Relaxed structures: Sn4Si9C

A uniaxial stress strained Sn4Si9C along [001]. Positive strain is tensile. Indices refer to the conventional cell of the ordered crystal (Cm). The atoms and the rest of the lattice relaxed, so that the only stress is the imposed one.

Sn4Si9C (Cm), relaxed in AM05 (VASP):
{"group": "Cm", "cell": {"a": 16.909, "b": 3.891, "c": 9.787, "beta": 111.25}, "sites": [["C", "2a", 0.2858, 0, 0.3633], ["Si", "2a", 0.0519, 0.5, 0.447], ["Si", "2a", 0.0913, 0.5, 0.2385], ["Si", "2a", 0.17, 0, 0.2295], ["Si", "2a", 0.1987, 0.5, 0.5833], ["Si", "2a", 0.2679, 0, 0.5462], ["Si", "2a", 0.3358, 0.5, 0.3513], ["Si", "2a", 0.4546, 0, 0.0585], ["Si", "2a", 0.4854, 0.5, 0.4937], ["Si", "2a", 0.4978, 0.5, 0.739], ["Sn", "2a", 0.1422, 0, 0.9477], ["Sn", "2a", 0.2327, 0.5, 0.8623], ["Sn", "2a", 0.375, 0.5, 0.1162], ["Sn", "2a", 0.411, 0, 0.7736]]}

Sn4Si9C (Cm), relaxed in BEEF-vdW (VASP):
{"group": "Cm", "cell": {"a": 17.117, "b": 3.936, "c": 9.906, "beta": 111.32}, "sites": [["C", "2a", 0.2844, 0, 0.364], ["Si", "2a", 0.0541, 0.5, 0.4489], ["Si", "2a", 0.0902, 0.5, 0.2384], ["Si", "2a", 0.1685, 0, 0.2297], ["Si", "2a", 0.1999, 0.5, 0.5853], ["Si", "2a", 0.268, 0, 0.5476], ["Si", "2a", 0.3372, 0.5, 0.3506], ["Si", "2a", 0.4545, 0, 0.0587], ["Si", "2a", 0.4869, 0.5, 0.4936], ["Si", "2a", 0.4974, 0.5, 0.7365], ["Sn", "2a", 0.1406, 0, 0.9473], ["Sn", "2a", 0.2309, 0.5, 0.8623], ["Sn", "2a", 0.3748, 0.5, 0.1139], ["Sn", "2a", 0.4127, 0, 0.7731]]}

Sn4Si9C (Cm), relaxed in HISS+SOC (our DFT code):
{"group": "Cm", "cell": {"a": 16.92, "b": 3.888, "c": 9.749, "beta": 111.48}, "sites": [["C", "2a", 0.2841, 0, 0.3636], ["Si", "2a", 0.0551, 0.5, 0.4497], ["Si", "2a", 0.0891, 0.5, 0.2359], ["Si", "2a", 0.1684, 0, 0.2272], ["Si", "2a", 0.2014, 0.5, 0.5893], ["Si", "2a", 0.2698, 0, 0.5498], ["Si", "2a", 0.3376, 0.5, 0.3486], ["Si", "2a", 0.4517, 0, 0.0568], ["Si", "2a", 0.4874, 0.5, 0.4945], ["Si", "2a", 0.4978, 0.5, 0.739], ["Sn", "2a", 0.1413, 0, 0.9467], ["Sn", "2a", 0.2293, 0.5, 0.8644], ["Sn", "2a", 0.3731, 0.5, 0.111], ["Sn", "2a", 0.4138, 0, 0.7736]]}

Sn4Si9C (Cm), -1.6% uniaxial strain along [001], relaxed in r2SCAN (our DFT code):
{"group": "Cm", "cell": {"a": 17.016, "b": 3.922, "c": 9.653, "beta": 110.95}, "sites": [["C", "2a", 0.2846, 0, 0.3628], ["Si", "2a", 0.0544, 0.5, 0.45], ["Si", "2a", 0.0904, 0.5, 0.2364], ["Si", "2a", 0.1689, 0, 0.2279], ["Si", "2a", 0.2002, 0.5, 0.5874], ["Si", "2a", 0.2685, 0, 0.5496], ["Si", "2a", 0.337, 0.5, 0.3499], ["Si", "2a", 0.4537, 0, 0.0585], ["Si", "2a", 0.4866, 0.5, 0.4928], ["Si", "2a", 0.4973, 0.5, 0.7389], ["Sn", "2a", 0.1407, 0, 0.9454], ["Sn", "2a", 0.2304, 0.5, 0.8653], ["Sn", "2a", 0.3746, 0.5, 0.1123], ["Sn", "2a", 0.4126, 0, 0.7727]]}

Sn4Si9C (Cm), -1.6% uniaxial strain along [001], relaxed in PBEsol (our DFT code):
{"group": "Cm", "cell": {"a": 16.907, "b": 3.899, "c": 9.617, "beta": 110.8}, "sites": [["C", "2a", 0.2858, 0, 0.3623], ["Si", "2a", 0.0517, 0.5, 0.4477], ["Si", "2a", 0.0919, 0.5, 0.2375], ["Si", "2a", 0.1703, 0, 0.2288], ["Si", "2a", 0.1981, 0.5, 0.5834], ["Si", "2a", 0.2675, 0, 0.5474], ["Si", "2a", 0.3357, 0.5, 0.3515], ["Si", "2a", 0.4551, 0, 0.0589], ["Si", "2a", 0.485, 0.5, 0.4928], ["Si", "2a", 0.4972, 0.5, 0.7405], ["Sn", "2a", 0.1418, 0, 0.9458], ["Sn", "2a", 0.2333, 0.5, 0.8642], ["Sn", "2a", 0.3762, 0.5, 0.1165], ["Sn", "2a", 0.4104, 0, 0.7726]]}

Sn4Si9C (Cm), -1.6% uniaxial strain along [001], relaxed in BEEF-vdW (VASP):
{"group": "Cm", "cell": {"a": 17.129, "b": 3.947, "c": 9.747, "beta": 110.89}, "sites": [["C", "2a", 0.2845, 0, 0.3631], ["Si", "2a", 0.0538, 0.5, 0.4495], ["Si", "2a", 0.091, 0.5, 0.2382], ["Si", "2a", 0.1689, 0, 0.2295], ["Si", "2a", 0.1992, 0.5, 0.5848], ["Si", "2a", 0.2674, 0, 0.5482], ["Si", "2a", 0.3371, 0.5, 0.3509], ["Si", "2a", 0.4554, 0, 0.0596], ["Si", "2a", 0.4865, 0.5, 0.4927], ["Si", "2a", 0.4968, 0.5, 0.7374], ["Sn", "2a", 0.1403, 0, 0.9458], ["Sn", "2a", 0.2314, 0.5, 0.864], ["Sn", "2a", 0.3759, 0.5, 0.114], ["Sn", "2a", 0.412, 0, 0.7724]]}

Sn4Si9C (Cm), -1.6% uniaxial strain along [001], relaxed in HSE06 (our DFT code):
{"group": "Cm", "cell": {"a": 16.987, "b": 3.913, "c": 9.634, "beta": 110.97}, "sites": [["C", "2a", 0.2845, 0, 0.3628], ["Si", "2a", 0.0539, 0.5, 0.4495], ["Si", "2a", 0.0905, 0.5, 0.2364], ["Si", "2a", 0.1691, 0, 0.2278], ["Si", "2a", 0.1999, 0.5, 0.587], ["Si", "2a", 0.2686, 0, 0.5496], ["Si", "2a", 0.3371, 0.5, 0.3497], ["Si", "2a", 0.4536, 0, 0.0583], ["Si", "2a", 0.4865, 0.5, 0.4935], ["Si", "2a", 0.4973, 0.5, 0.74], ["Sn", "2a", 0.1413, 0, 0.9454], ["Sn", "2a", 0.2306, 0.5, 0.8652], ["Sn", "2a", 0.3748, 0.5, 0.1123], ["Sn", "2a", 0.4124, 0, 0.7726]]}

Sn4Si9C (Cm), -1.6% uniaxial strain along [001], relaxed in HISS+SOC (our DFT code):
{"group": "Cm", "cell": {"a": 16.929, "b": 3.899, "c": 9.595, "beta": 111.05}, "sites": [["C", "2a", 0.2842, 0, 0.3628], ["Si", "2a", 0.0547, 0.5, 0.4504], ["Si", "2a", 0.09, 0.5, 0.2357], ["Si", "2a", 0.1688, 0, 0.2272], ["Si", "2a", 0.2008, 0.5, 0.5886], ["Si", "2a", 0.2692, 0, 0.5503], ["Si", "2a", 0.3374, 0.5, 0.3489], ["Si", "2a", 0.4527, 0, 0.0579], ["Si", "2a", 0.4869, 0.5, 0.4936], ["Si", "2a", 0.4973, 0.5, 0.7399], ["Sn", "2a", 0.141, 0, 0.9451], ["Sn", "2a", 0.2298, 0.5, 0.8658], ["Sn", "2a", 0.3741, 0.5, 0.111], ["Sn", "2a", 0.4132, 0, 0.7728]]}

Sn4Si9C (Cm), -0.8% uniaxial strain along [001], relaxed in r2SCAN (our DFT code):
{"group": "Cm", "cell": {"a": 17.011, "b": 3.916, "c": 9.732, "beta": 111.18}, "sites": [["C", "2a", 0.2846, 0, 0.3633], ["Si", "2a", 0.0546, 0.5, 0.4496], ["Si", "2a", 0.09, 0.5, 0.2364], ["Si", "2a", 0.1687, 0, 0.228], ["Si", "2a", 0.2005, 0.5, 0.5878], ["Si", "2a", 0.2688, 0, 0.5494], ["Si", "2a", 0.3371, 0.5, 0.3498], ["Si", "2a", 0.4532, 0, 0.0579], ["Si", "2a", 0.4869, 0.5, 0.4933], ["Si", "2a", 0.4976, 0.5, 0.7384], ["Sn", "2a", 0.1409, 0, 0.9463], ["Sn", "2a", 0.2301, 0.5, 0.8645], ["Sn", "2a", 0.374, 0.5, 0.1123], ["Sn", "2a", 0.4129, 0, 0.7731]]}

Sn4Si9C (Cm), -0.8% uniaxial strain along [001], relaxed in PBEsol (our DFT code):
{"group": "Cm", "cell": {"a": 16.894, "b": 3.891, "c": 9.695, "beta": 111.0}, "sites": [["C", "2a", 0.2858, 0, 0.3628], ["Si", "2a", 0.0519, 0.5, 0.4473], ["Si", "2a", 0.0915, 0.5, 0.2376], ["Si", "2a", 0.1701, 0, 0.2288], ["Si", "2a", 0.1985, 0.5, 0.5838], ["Si", "2a", 0.2678, 0, 0.547], ["Si", "2a", 0.3359, 0.5, 0.3513], ["Si", "2a", 0.4547, 0, 0.0583], ["Si", "2a", 0.4852, 0.5, 0.4934], ["Si", "2a", 0.4975, 0.5, 0.74], ["Sn", "2a", 0.1419, 0, 0.9467], ["Sn", "2a", 0.233, 0.5, 0.8633], ["Sn", "2a", 0.3756, 0.5, 0.1163], ["Sn", "2a", 0.4107, 0, 0.7731]]}

Sn4Si9C (Cm), -0.8% uniaxial strain along [001], relaxed in BEEF-vdW (VASP):
{"group": "Cm", "cell": {"a": 17.122, "b": 3.942, "c": 9.826, "beta": 111.11}, "sites": [["C", "2a", 0.2844, 0, 0.3635], ["Si", "2a", 0.0539, 0.5, 0.4492], ["Si", "2a", 0.0906, 0.5, 0.2383], ["Si", "2a", 0.1687, 0, 0.2295], ["Si", "2a", 0.1995, 0.5, 0.5851], ["Si", "2a", 0.2677, 0, 0.5479], ["Si", "2a", 0.3371, 0.5, 0.3508], ["Si", "2a", 0.4549, 0, 0.0592], ["Si", "2a", 0.4867, 0.5, 0.4932], ["Si", "2a", 0.4971, 0.5, 0.7369], ["Sn", "2a", 0.1405, 0, 0.9465], ["Sn", "2a", 0.2312, 0.5, 0.8631], ["Sn", "2a", 0.3753, 0.5, 0.114], ["Sn", "2a", 0.4123, 0, 0.7728]]}

Sn4Si9C (Cm), -0.8% uniaxial strain along [001], relaxed in HSE06 (our DFT code):
{"group": "Cm", "cell": {"a": 16.981, "b": 3.907, "c": 9.713, "beta": 111.2}, "sites": [["C", "2a", 0.2845, 0, 0.3632], ["Si", "2a", 0.054, 0.5, 0.4492], ["Si", "2a", 0.0901, 0.5, 0.2365], ["Si", "2a", 0.1689, 0, 0.2278], ["Si", "2a", 0.2002, 0.5, 0.5873], ["Si", "2a", 0.2689, 0, 0.5492], ["Si", "2a", 0.3372, 0.5, 0.3495], ["Si", "2a", 0.4531, 0, 0.0577], ["Si", "2a", 0.4867, 0.5, 0.4941], ["Si", "2a", 0.4976, 0.5, 0.7395], ["Sn", "2a", 0.1414, 0, 0.9463], ["Sn", "2a", 0.2303, 0.5, 0.8644], ["Sn", "2a", 0.3743, 0.5, 0.1123], ["Sn", "2a", 0.4127, 0, 0.773]]}

Sn4Si9C (Cm), -0.8% uniaxial strain along [001], relaxed in HISS+SOC (our DFT code):
{"group": "Cm", "cell": {"a": 16.926, "b": 3.893, "c": 9.673, "beta": 111.27}, "sites": [["C", "2a", 0.2842, 0, 0.3632], ["Si", "2a", 0.0549, 0.5, 0.4501], ["Si", "2a", 0.0895, 0.5, 0.2357], ["Si", "2a", 0.1686, 0, 0.2273], ["Si", "2a", 0.2011, 0.5, 0.589], ["Si", "2a", 0.2696, 0, 0.5501], ["Si", "2a", 0.3375, 0.5, 0.3487], ["Si", "2a", 0.4522, 0, 0.0573], ["Si", "2a", 0.4872, 0.5, 0.494], ["Si", "2a", 0.4976, 0.5, 0.7394], ["Sn", "2a", 0.1411, 0, 0.946], ["Sn", "2a", 0.2295, 0.5, 0.8651], ["Sn", "2a", 0.3735, 0.5, 0.1109], ["Sn", "2a", 0.4135, 0, 0.7732]]}

Sn4Si9C (Cm), +0.8% uniaxial strain along [001], relaxed in r2SCAN (our DFT code):
{"group": "Cm", "cell": {"a": 16.995, "b": 3.907, "c": 9.889, "beta": 111.61}, "sites": [["C", "2a", 0.2846, 0, 0.3641], ["Si", "2a", 0.0548, 0.5, 0.449], ["Si", "2a", 0.0892, 0.5, 0.2367], ["Si", "2a", 0.1684, 0, 0.2281], ["Si", "2a", 0.2012, 0.5, 0.5883], ["Si", "2a", 0.2694, 0, 0.5487], ["Si", "2a", 0.3372, 0.5, 0.3495], ["Si", "2a", 0.4523, 0, 0.0569], ["Si", "2a", 0.4873, 0.5, 0.4942], ["Si", "2a", 0.4982, 0.5, 0.7376], ["Sn", "2a", 0.1412, 0, 0.9477], ["Sn", "2a", 0.2295, 0.5, 0.863], ["Sn", "2a", 0.3731, 0.5, 0.1123], ["Sn", "2a", 0.4136, 0, 0.7738]]}

Sn4Si9C (Cm), +0.8% uniaxial strain along [001], relaxed in PBEsol (our DFT code):
{"group": "Cm", "cell": {"a": 16.869, "b": 3.882, "c": 9.851, "beta": 111.43}, "sites": [["C", "2a", 0.2858, 0, 0.3636], ["Si", "2a", 0.0523, 0.5, 0.4468], ["Si", "2a", 0.0906, 0.5, 0.2378], ["Si", "2a", 0.1697, 0, 0.2289], ["Si", "2a", 0.1993, 0.5, 0.5845], ["Si", "2a", 0.2685, 0, 0.5463], ["Si", "2a", 0.336, 0.5, 0.3509], ["Si", "2a", 0.4536, 0, 0.0573], ["Si", "2a", 0.4858, 0.5, 0.4945], ["Si", "2a", 0.4981, 0.5, 0.7391], ["Sn", "2a", 0.1422, 0, 0.9484], ["Sn", "2a", 0.2323, 0.5, 0.8618], ["Sn", "2a", 0.3744, 0.5, 0.1161], ["Sn", "2a", 0.4114, 0, 0.7739]]}

Sn4Si9C (Cm), +0.8% uniaxial strain along [001], relaxed in BEEF-vdW (VASP):
{"group": "Cm", "cell": {"a": 17.113, "b": 3.931, "c": 9.985, "beta": 111.52}, "sites": [["C", "2a", 0.2843, 0, 0.3644], ["Si", "2a", 0.0542, 0.5, 0.4487], ["Si", "2a", 0.0898, 0.5, 0.2386], ["Si", "2a", 0.1684, 0, 0.2299], ["Si", "2a", 0.2002, 0.5, 0.5856], ["Si", "2a", 0.2683, 0, 0.5474], ["Si", "2a", 0.3373, 0.5, 0.3504], ["Si", "2a", 0.4541, 0, 0.0583], ["Si", "2a", 0.4871, 0.5, 0.4941], ["Si", "2a", 0.4977, 0.5, 0.7361], ["Sn", "2a", 0.1407, 0, 0.948], ["Sn", "2a", 0.2306, 0.5, 0.8616], ["Sn", "2a", 0.3743, 0.5, 0.1137], ["Sn", "2a", 0.413, 0, 0.7734]]}

Sn4Si9C (Cm), +0.8% uniaxial strain along [001], relaxed in HSE06 (our DFT code):
{"group": "Cm", "cell": {"a": 16.967, "b": 3.898, "c": 9.87, "beta": 111.65}, "sites": [["C", "2a", 0.2844, 0, 0.364], ["Si", "2a", 0.0543, 0.5, 0.4486], ["Si", "2a", 0.0893, 0.5, 0.2368], ["Si", "2a", 0.1685, 0, 0.2278], ["Si", "2a", 0.2009, 0.5, 0.5879], ["Si", "2a", 0.2694, 0, 0.5485], ["Si", "2a", 0.3373, 0.5, 0.3492], ["Si", "2a", 0.4522, 0, 0.0566], ["Si", "2a", 0.4872, 0.5, 0.4951], ["Si", "2a", 0.4981, 0.5, 0.7387], ["Sn", "2a", 0.1418, 0, 0.9477], ["Sn", "2a", 0.2299, 0.5, 0.863], ["Sn", "2a", 0.3733, 0.5, 0.1124], ["Sn", "2a", 0.4134, 0, 0.7737]]}

Sn4Si9C (Cm), +0.8% uniaxial strain along [001], relaxed in HISS+SOC (our DFT code):
{"group": "Cm", "cell": {"a": 16.916, "b": 3.883, "c": 9.829, "beta": 111.71}, "sites": [["C", "2a", 0.2841, 0, 0.364], ["Si", "2a", 0.0551, 0.5, 0.4494], ["Si", "2a", 0.0888, 0.5, 0.2361], ["Si", "2a", 0.1682, 0, 0.2273], ["Si", "2a", 0.2017, 0.5, 0.5895], ["Si", "2a", 0.27, 0, 0.5494], ["Si", "2a", 0.3376, 0.5, 0.3485], ["Si", "2a", 0.4514, 0, 0.0563], ["Si", "2a", 0.4876, 0.5, 0.495], ["Si", "2a", 0.4981, 0.5, 0.7386], ["Sn", "2a", 0.1415, 0, 0.9474], ["Sn", "2a", 0.2291, 0.5, 0.8636], ["Sn", "2a", 0.3727, 0.5, 0.1111], ["Sn", "2a", 0.4141, 0, 0.7739]]}

Sn4Si9C (Cm), +1.6% uniaxial strain along [001], relaxed in r2SCAN (our DFT code):
{"group": "Cm", "cell": {"a": 16.998, "b": 3.9, "c": 9.967, "beta": 111.81}, "sites": [["C", "2a", 0.2845, 0, 0.3645], ["Si", "2a", 0.0549, 0.5, 0.4487], ["Si", "2a", 0.0889, 0.5, 0.2368], ["Si", "2a", 0.1683, 0, 0.2282], ["Si", "2a", 0.2014, 0.5, 0.5886], ["Si", "2a", 0.2697, 0, 0.5485], ["Si", "2a", 0.3374, 0.5, 0.3494], ["Si", "2a", 0.452, 0, 0.0565], ["Si", "2a", 0.4876, 0.5, 0.4947], ["Si", "2a", 0.4984, 0.5, 0.7372], ["Sn", "2a", 0.1413, 0, 0.9483], ["Sn", "2a", 0.2293, 0.5, 0.8624], ["Sn", "2a", 0.3727, 0.5, 0.1121], ["Sn", "2a", 0.4138, 0, 0.774]]}

Sn4Si9C (Cm), +1.6% uniaxial strain along [001], relaxed in PBEsol (our DFT code):
{"group": "Cm", "cell": {"a": 16.869, "b": 3.874, "c": 9.93, "beta": 111.63}, "sites": [["C", "2a", 0.2857, 0, 0.3639], ["Si", "2a", 0.0524, 0.5, 0.4466], ["Si", "2a", 0.0902, 0.5, 0.2381], ["Si", "2a", 0.1696, 0, 0.229], ["Si", "2a", 0.1996, 0.5, 0.5847], ["Si", "2a", 0.2688, 0, 0.5459], ["Si", "2a", 0.3361, 0.5, 0.3508], ["Si", "2a", 0.4533, 0, 0.0568], ["Si", "2a", 0.486, 0.5, 0.495], ["Si", "2a", 0.4984, 0.5, 0.7387], ["Sn", "2a", 0.1423, 0, 0.9491], ["Sn", "2a", 0.2321, 0.5, 0.861], ["Sn", "2a", 0.3739, 0.5, 0.116], ["Sn", "2a", 0.4115, 0, 0.7743]]}

Sn4Si9C (Cm), +1.6% uniaxial strain along [001], relaxed in AM05 (VASP):
{"group": "Cm", "cell": {"a": 16.898, "b": 3.878, "c": 9.944, "beta": 111.67}, "sites": [["C", "2a", 0.2858, 0, 0.364], ["Si", "2a", 0.0523, 0.5, 0.4465], ["Si", "2a", 0.0904, 0.5, 0.2389], ["Si", "2a", 0.1696, 0, 0.2296], ["Si", "2a", 0.1995, 0.5, 0.5839], ["Si", "2a", 0.2685, 0, 0.5454], ["Si", "2a", 0.336, 0.5, 0.351], ["Si", "2a", 0.4537, 0, 0.0575], ["Si", "2a", 0.4859, 0.5, 0.4947], ["Si", "2a", 0.4984, 0.5, 0.7381], ["Sn", "2a", 0.1425, 0, 0.9491], ["Sn", "2a", 0.2322, 0.5, 0.8608], ["Sn", "2a", 0.3738, 0.5, 0.116], ["Sn", "2a", 0.4114, 0, 0.7744]]}

Sn4Si9C (Cm), +1.6% uniaxial strain along [001], relaxed in BEEF-vdW (VASP):
{"group": "Cm", "cell": {"a": 17.107, "b": 3.927, "c": 10.064, "beta": 111.71}, "sites": [["C", "2a", 0.2843, 0, 0.3648], ["Si", "2a", 0.0543, 0.5, 0.4485], ["Si", "2a", 0.0895, 0.5, 0.2388], ["Si", "2a", 0.1682, 0, 0.2301], ["Si", "2a", 0.2005, 0.5, 0.5857], ["Si", "2a", 0.2686, 0, 0.5471], ["Si", "2a", 0.3374, 0.5, 0.3503], ["Si", "2a", 0.4537, 0, 0.0579], ["Si", "2a", 0.4873, 0.5, 0.4944], ["Si", "2a", 0.4979, 0.5, 0.7356], ["Sn", "2a", 0.1408, 0, 0.9487], ["Sn", "2a", 0.2303, 0.5, 0.8608], ["Sn", "2a", 0.3738, 0.5, 0.1136], ["Sn", "2a", 0.4133, 0, 0.7737]]}

Sn4Si9C (Cm), +1.6% uniaxial strain along [001], relaxed in HSE06 (our DFT code):
{"group": "Cm", "cell": {"a": 16.965, "b": 3.893, "c": 9.948, "beta": 111.87}, "sites": [["C", "2a", 0.2844, 0, 0.3643], ["Si", "2a", 0.0544, 0.5, 0.4483], ["Si", "2a", 0.0889, 0.5, 0.2369], ["Si", "2a", 0.1683, 0, 0.228], ["Si", "2a", 0.2012, 0.5, 0.5882], ["Si", "2a", 0.2697, 0, 0.5482], ["Si", "2a", 0.3374, 0.5, 0.3492], ["Si", "2a", 0.4518, 0, 0.0562], ["Si", "2a", 0.4874, 0.5, 0.4955], ["Si", "2a", 0.4984, 0.5, 0.7383], ["Sn", "2a", 0.142, 0, 0.9484], ["Sn", "2a", 0.2296, 0.5, 0.8623], ["Sn", "2a", 0.3729, 0.5, 0.1123], ["Sn", "2a", 0.4136, 0, 0.774]]}

Sn4Si9C (Cm), +1.6% uniaxial strain along [001], relaxed in HISS+SOC (our DFT code):
{"group": "Cm", "cell": {"a": 16.912, "b": 3.879, "c": 9.907, "beta": 111.94}, "sites": [["C", "2a", 0.2841, 0, 0.3643], ["Si", "2a", 0.0553, 0.5, 0.4491], ["Si", "2a", 0.0884, 0.5, 0.2362], ["Si", "2a", 0.168, 0, 0.2274], ["Si", "2a", 0.202, 0.5, 0.5898], ["Si", "2a", 0.2703, 0, 0.5491], ["Si", "2a", 0.3376, 0.5, 0.3484], ["Si", "2a", 0.4509, 0, 0.0557], ["Si", "2a", 0.4878, 0.5, 0.4954], ["Si", "2a", 0.4983, 0.5, 0.7383], ["Sn", "2a", 0.1417, 0, 0.948], ["Sn", "2a", 0.2288, 0.5, 0.863], ["Sn", "2a", 0.3723, 0.5, 0.111], ["Sn", "2a", 0.4144, 0, 0.7742]]}

Sn4Si9C (Cm), +1.6% uniaxial strain along [001], other dimensions held, relaxed in r2SCAN (our DFT code):
{"group": "Cm", "cell": {"a": 17.039, "b": 3.911, "c": 9.967, "beta": 111.71}, "sites": [["C", "2a", 0.2843, 0, 0.3644], ["Si", "2a", 0.0552, 0.5, 0.4491], ["Si", "2a", 0.0889, 0.5, 0.2368], ["Si", "2a", 0.1682, 0, 0.2282], ["Si", "2a", 0.2015, 0.5, 0.5888], ["Si", "2a", 0.2696, 0, 0.5487], ["Si", "2a", 0.3374, 0.5, 0.3493], ["Si", "2a", 0.4521, 0, 0.0567], ["Si", "2a", 0.4876, 0.5, 0.4945], ["Si", "2a", 0.4983, 0.5, 0.7372], ["Sn", "2a", 0.1411, 0, 0.948], ["Sn", "2a", 0.2293, 0.5, 0.8628], ["Sn", "2a", 0.3727, 0.5, 0.1118], ["Sn", "2a", 0.4139, 0, 0.7739]]}

Sn4Si9C (Cm), +1.6% uniaxial strain along [001], other dimensions held, relaxed in PBEsol (our DFT code):
{"group": "Cm", "cell": {"a": 16.916, "b": 3.887, "c": 9.93, "beta": 111.52}, "sites": [["C", "2a", 0.2855, 0, 0.3638], ["Si", "2a", 0.0527, 0.5, 0.4471], ["Si", "2a", 0.0902, 0.5, 0.238], ["Si", "2a", 0.1695, 0, 0.2291], ["Si", "2a", 0.1998, 0.5, 0.585], ["Si", "2a", 0.2688, 0, 0.5462], ["Si", "2a", 0.3362, 0.5, 0.3506], ["Si", "2a", 0.4533, 0, 0.0571], ["Si", "2a", 0.4861, 0.5, 0.4948], ["Si", "2a", 0.4982, 0.5, 0.7386], ["Sn", "2a", 0.1421, 0, 0.9487], ["Sn", "2a", 0.2319, 0.5, 0.8615], ["Sn", "2a", 0.3739, 0.5, 0.1155], ["Sn", "2a", 0.4117, 0, 0.7741]]}

Sn4Si9C (Cm), +1.6% uniaxial strain along [001], other dimensions held, relaxed in BEEF-vdW (VASP):
{"group": "Cm", "cell": {"a": 17.154, "b": 3.936, "c": 10.064, "beta": 111.63}, "sites": [["C", "2a", 0.2841, 0, 0.3647], ["Si", "2a", 0.0546, 0.5, 0.4488], ["Si", "2a", 0.0894, 0.5, 0.2387], ["Si", "2a", 0.1682, 0, 0.2301], ["Si", "2a", 0.2005, 0.5, 0.586], ["Si", "2a", 0.2686, 0, 0.5473], ["Si", "2a", 0.3374, 0.5, 0.3502], ["Si", "2a", 0.4538, 0, 0.0581], ["Si", "2a", 0.4873, 0.5, 0.4942], ["Si", "2a", 0.4979, 0.5, 0.7355], ["Sn", "2a", 0.1407, 0, 0.9483], ["Sn", "2a", 0.2302, 0.5, 0.8613], ["Sn", "2a", 0.3739, 0.5, 0.1132], ["Sn", "2a", 0.4134, 0, 0.7735]]}

Sn4Si9C (Cm), +1.6% uniaxial strain along [001], other dimensions held, relaxed in HSE06 (our DFT code):
{"group": "Cm", "cell": {"a": 17.008, "b": 3.903, "c": 9.948, "beta": 111.74}, "sites": [["C", "2a", 0.2841, 0, 0.3642], ["Si", "2a", 0.0547, 0.5, 0.4488], ["Si", "2a", 0.0889, 0.5, 0.2369], ["Si", "2a", 0.1683, 0, 0.228], ["Si", "2a", 0.2013, 0.5, 0.5884], ["Si", "2a", 0.2697, 0, 0.5484], ["Si", "2a", 0.3374, 0.5, 0.349], ["Si", "2a", 0.4519, 0, 0.0564], ["Si", "2a", 0.4874, 0.5, 0.4953], ["Si", "2a", 0.4983, 0.5, 0.7383], ["Sn", "2a", 0.1418, 0, 0.9481], ["Sn", "2a", 0.2295, 0.5, 0.8627], ["Sn", "2a", 0.3729, 0.5, 0.1118], ["Sn", "2a", 0.4138, 0, 0.7738]]}

Sn4Si9C (Cm), +1.6% uniaxial strain along [001], other dimensions held, relaxed in HISS+SOC (our DFT code):
{"group": "Cm", "cell": {"a": 16.958, "b": 3.888, "c": 9.907, "beta": 111.78}, "sites": [["C", "2a", 0.2838, 0, 0.3641], ["Si", "2a", 0.0555, 0.5, 0.4496], ["Si", "2a", 0.0884, 0.5, 0.2361], ["Si", "2a", 0.168, 0, 0.2274], ["Si", "2a", 0.2021, 0.5, 0.59], ["Si", "2a", 0.2703, 0, 0.5493], ["Si", "2a", 0.3376, 0.5, 0.3483], ["Si", "2a", 0.451, 0, 0.0559], ["Si", "2a", 0.4878, 0.5, 0.4952], ["Si", "2a", 0.4983, 0.5, 0.7383], ["Sn", "2a", 0.1415, 0, 0.9477], ["Sn", "2a", 0.2288, 0.5, 0.8634], ["Sn", "2a", 0.3723, 0.5, 0.1106], ["Sn", "2a", 0.4145, 0, 0.774]]}
